Relaxed structures: Ga2Al5P7

In Ga2Al5P7, every Ga atom was replaced by B or In. Each began in the structure of Ga2Al5P7, and the atoms and the lattice relaxed within its symmetry.

B2Al5P7 (R3m), relaxed in HSE06 (VASP):
{"group": "R3m", "cell": {"a": 3.677, "c": 64.251}, "sites": [["Al", "3a", 0, 0, 0.1384], ["Al", "3a", 0, 0, 0.2899], ["Al", "3a", 0, 0, 0.5727], ["Al", "3a", 0, 0, 0.7142], ["Al", "3a", 0, 0, 0.8556], ["B", "3a", 0, 0, 0.0012], ["B", "3a", 0, 0, 0.4254], ["P", "3a", 0, 0, 0.1015], ["P", "3a", 0, 0, 0.2533], ["P", "3a", 0, 0, 0.3948], ["P", "3a", 0, 0, 0.5362], ["P", "3a", 0, 0, 0.6773], ["P", "3a", 0, 0, 0.819], ["P", "3a", 0, 0, 0.9705]]}

B2Al5P7 (R3m), relaxed in PBEsol (VASP):
{"group": "R3m", "cell": {"a": 3.674, "c": 64.359}, "sites": [["Al", "3a", 0, 0, 0.1382], ["Al", "3a", 0, 0, 0.2899], ["Al", "3a", 0, 0, 0.5727], ["Al", "3a", 0, 0, 0.7141], ["Al", "3a", 0, 0, 0.8555], ["B", "3a", 0, 0, 0.0013], ["B", "3a", 0, 0, 0.4255], ["P", "3a", 0, 0, 0.1014], ["P", "3a", 0, 0, 0.2534], ["P", "3a", 0, 0, 0.3949], ["P", "3a", 0, 0, 0.5362], ["P", "3a", 0, 0, 0.6773], ["P", "3a", 0, 0, 0.819], ["P", "3a", 0, 0, 0.9707]]}

In2Al5P7 (R3m), relaxed in HSE06 (VASP):
{"group": "R3m", "cell": {"a": 3.951, "c": 67.886}, "sites": [["Al", "3a", 0, 0, 0.1453], ["Al", "3a", 0, 0, 0.2833], ["Al", "3a", 0, 0, 0.5706], ["Al", "3a", 0, 0, 0.7144], ["Al", "3a", 0, 0, 0.8579], ["In", "3a", 0, 0, 0.4295], ["In", "3a", 0, 0, 0.9985], ["P", "3a", 0, 0, 0.1106], ["P", "3a", 0, 0, 0.2484], ["P", "3a", 0, 0, 0.392], ["P", "3a", 0, 0, 0.5357], ["P", "3a", 0, 0, 0.6797], ["P", "3a", 0, 0, 0.823], ["P", "3a", 0, 0, 0.961]]}

In2Al5P7 (R3m), held on the lattice of Ga2Al5P7, relaxed in HSE06 (VASP):
{"group": "R3m", "cell": {"a": 3.866, "c": 66.277}, "sites": [["Al", "3a", 0, 0, 0.1455], ["Al", "3a", 0, 0, 0.2833], ["Al", "3a", 0, 0, 0.5707], ["Al", "3a", 0, 0, 0.7145], ["Al", "3a", 0, 0, 0.858], ["In", "3a", 0, 0, 0.4294], ["In", "3a", 0, 0, 0.9984], ["P", "3a", 0, 0, 0.1108], ["P", "3a", 0, 0, 0.2483], ["P", "3a", 0, 0, 0.3919], ["P", "3a", 0, 0, 0.5357], ["P", "3a", 0, 0, 0.6797], ["P", "3a", 0, 0, 0.823], ["P", "3a", 0, 0, 0.9608]]}

In2Al5P7 (R3m), held on the lattice of Ga2Al5P7, relaxed in PBEsol (VASP):
{"group": "R3m", "cell": {"a": 3.863, "c": 66.214}, "sites": [["Al", "3a", 0, 0, 0.142], ["Al", "3a", 0, 0, 0.2855], ["Al", "3a", 0, 0, 0.4293], ["Al", "3a", 0, 0, 0.7166], ["Al", "3a", 0, 0, 0.8545], ["In", "3a", 0, 0, 0.0017], ["In", "3a", 0, 0, 0.5707], ["P", "3a", 0, 0, 0.0391], ["P", "3a", 0, 0, 0.177], ["P", "3a", 0, 0, 0.3203], ["P", "3a", 0, 0, 0.4643], ["P", "3a", 0, 0, 0.6081], ["P", "3a", 0, 0, 0.7516], ["P", "3a", 0, 0, 0.8893]]}

In2Al5P7 (R3m), held on the lattice of Ga2Al5P7, relaxed in r2SCAN (VASP):
{"group": "R3m", "cell": {"a": 3.866, "c": 66.261}, "sites": [["Al", "3a", 0, 0, 0.142], ["Al", "3a", 0, 0, 0.2855], ["Al", "3a", 0, 0, 0.4293], ["Al", "3a", 0, 0, 0.7167], ["Al", "3a", 0, 0, 0.8545], ["In", "3a", 0, 0, 0.0017], ["In", "3a", 0, 0, 0.5706], ["P", "3a", 0, 0, 0.0392], ["P", "3a", 0, 0, 0.177], ["P", "3a", 0, 0, 0.3202], ["P", "3a", 0, 0, 0.4643], ["P", "3a", 0, 0, 0.6082], ["P", "3a", 0, 0, 0.7517], ["P", "3a", 0, 0, 0.8892]]}
